LaY5PSb5 (Cm)

LaY5PSb5 was built from La6PSb5 (C2/m) by replacing 83.3% of the La by Y in an ordered pattern.

Method
We optimised the atoms and lattice with plane-wave r2SCAN in VASP, keeping the symmetry. For comparison we relaxed it with PBEsol (VASP) and the machine-learned potential PET-OMat-S.

Computing times, on virtual CPUs of a shared Intel Xeon server
Method | k-points | One run
r2SCAN (VASP) | 5×5×4 | 1.9 min on 16 CPUs
PBEsol (VASP) | 5×5×4 | 2 min on 8 CPUs
TM (VASP) | 5×5×4 | 4.5 min on 4 CPUs
HSE06 (VASP) | 6×6×4 | 66 min on 16 CPUs
PET-OMat-S | n/a | under 1 s on 1 CPU
One run is the wall time to compute the 12-atom cell from scratch, at fixed geometry with those k-points, plus any analysis of its bands, orbitals and charges, which differs between methods. HSE06 (VASP) takes its exact exchange from every second k-point along each axis.

The formation energy's elemental references include orthorhombic P. The density of states is a broadened average over interpolated bands, and can be 20% or more from the value at the Fermi level itself. The k-mesh alone can make changes of about 3% in the density of states, so its trend here is hardly resolved.

Structure
data_LaY5PSb5
_symmetry_space_group_name_H-M 'Cm'
_symmetry_Int_Tables_number 8
_cell_length_a 7.577
_cell_length_b 13.116
_cell_length_c 7.569
_cell_angle_alpha 90
_cell_angle_beta 109.44
_cell_angle_gamma 90
loop_
_atom_site_label
_atom_site_fract_x
_atom_site_fract_y
_atom_site_fract_z
P1 0.5054 0 0.4963
Sb1 0.9927 0 0.0035
Sb2 0.0061 0.3252 0.0055
Sb3 0.4946 0.3304 0.4947
La1 0.2618 0 0.7459
Y1 0.7367 0 0.2572
Y2 0.24 0.34 0.7399
Y3 0.261 0.157 0.2585

Properties
Property | Method and value
Formation energy (eV/atom) | r2SCAN gives −1.471, PBEsol gives −1.253, PET-OMat-S gives −1.234
Volume per atom (Å³) | r2SCAN gives 29.55, PBEsol gives 28.23, PET-OMat-S gives 29.40
Bulk modulus (GPa) | PET-OMat-S gives 59
Density of states within 0.4 eV of E_F (states/eV per atom) | r2SCAN gives 0.13, PBEsol gives 0.19

It has no band gap in r2SCAN, and the states at the Fermi level are mainly Y d and Sb p. It has none in HSE06 either.

Stability
At 0 K, PET-OMat-S finds no imaginary vibration at the zone centre. Its r2SCAN energy of mixing from La6PSb5 and Y6PSb5 in the C2/m structure is +6 meV/atom.